Crystal record: LaTi2SbO6 (Cm)

LaTi2SbO6 was modelled from LaTi2BiO6 (Cm; itself made from BiFeO3 by substitution) by replacing Bi by Sb.

The geometry is from PBEsol (GPAW, 800 eV cutoff) under symmetry constraints. Values from the machine-learned potential SevenNet-l3i5 follow a separate relaxation.

Computing times, on virtual CPUs of a shared server
Method | k-points | One run
PBEsol (GPAW) | 8×8×4 | 4 min on 8 CPUs
r2SCAN (VASP) | 8×8×4 | not given
HSE06 (VASP) | 4×4×2 | not given
SevenNet-l3i5 | n/a | 1 s on 1 CPU
One run is the wall time to compute the 10-atom cell from scratch, at fixed geometry with those k-points, plus any analysis of its bands, orbitals and charges, which differs between methods.

A machine-learned potential finds that this structure, once disturbed, distorts and gains at least 102 meV per atom. The density of states is a broadened average over interpolated bands, and can be 20% or more from the value at the Fermi level itself.

The crystal is monoclinic, Cm (No. 8), with a = 5.710 Å, b = 5.476 Å, c = 7.913 Å, β = 95.5°. Its sites are O 4b (0.386, 0.225, 0.516), 2a (0.009, 0, 0.789), 4b (0.274, 0.253, 0.057), 2a (0.073, 0, 0.287); Ti 2a (0.090, 0, 0.538), 2a (0.017, 0, 0.022); La 2a (0.532, 0, 0.256); Sb 2a (0.505, 0, 0.735).

Formation energy (eV/atom): PBEsol gives −2.663, SevenNet-l3i5 gives −2.605
Volume per atom (Å³): PBEsol gives 12.31, SevenNet-l3i5 gives 12.97
Bulk modulus (GPa): SevenNet-l3i5 gives 81
Density of states at E_F (states/eV per atom): PBEsol gives 0.13

It has no band gap in PBEsol, and the states at the Fermi level are mainly Ti d.

At 0 K, SevenNet-l3i5 finds it unstable, with imaginary vibration in a supercell of 40 atoms (down to 54i cm⁻¹).